Orthorhombic Y4CdAuZn2 from first principles

Y4CdAuZn2 was built from Y2AuZn (Pmma) by making a 1 + 1 superlattice of Au and Cd (100) planes ({110} on the underlying cubic axes).

How was it computed?
r2SCAN: meta-GGA DFT (VASP), gave the structure
PBEsol: plane-wave DFT (VASP), relaxed for itself
MACE-MPA-0: machine-learned potential, relaxed for itself
OFR2: meta-GGA DFT (VASP), at the r2SCAN geometry

Computing times, on virtual CPUs of a shared AMD EPYC server
Method | k-points | One run
r2SCAN (VASP) | 10×7×4 | not given
r2SCAN (GPAW) | 10×7×4 | 4.5 min on 8 CPUs
PBEsol (VASP) | 10×7×4 | not given
OFR2 (VASP) | 10×7×4 | not given
MACE-MPA-0 | n/a | under 1 s on 1 CPU
One run is the wall time to compute the 8-atom cell from scratch, at fixed geometry with those k-points, plus any analysis of its bands, orbitals and charges, which differs between methods.

OFR2 is an orbital-free form of r2SCAN, made for metals, which takes the density's Laplacian in place of the kinetic energy density. The density of states is a broadened average over interpolated bands, and can be 20% or more from the value at the Fermi level itself.

Where are the atoms?
data_Y4CdAuZn2
_symmetry_space_group_name_H-M 'Pmm2'
_symmetry_Int_Tables_number 25
_cell_length_a 3.625
_cell_length_b 5.104
_cell_length_c 10.18
_cell_angle_alpha 90
_cell_angle_beta 90
_cell_angle_gamma 90
loop_
_atom_site_label
_atom_site_fract_x
_atom_site_fract_y
_atom_site_fract_z
Zn1 0.5 0 0.1199
Zn2 0.5 0.5 0.8739
Y1 0 0 0.8854
Y2 0 0.5 0.1259
Y3 0 0 0.3665
Y4 0 0.5 0.622
Cd1 0.5 0 0.6318
Au1 0.5 0.5 0.3746

What does the calculation predict?
Property | r2SCAN | PBEsol | MACE-MPA-0 | OFR2
Formation energy (eV/atom) | −0.538 | −0.485 | −0.480 | n/a
Volume per atom (Å³) | 23.54 | 22.71 | 23.98 | n/a
Bulk modulus (GPa) | n/a | n/a | 61 | n/a
Density of states within 0.4 eV of E_F (states/eV per atom) | 0.70 | 0.84 | n/a | 0.78

It has no band gap in r2SCAN.

What is known of its stability?
At 0 K, MACE-MPA-0 finds no imaginary vibration in a supercell of 64 atoms.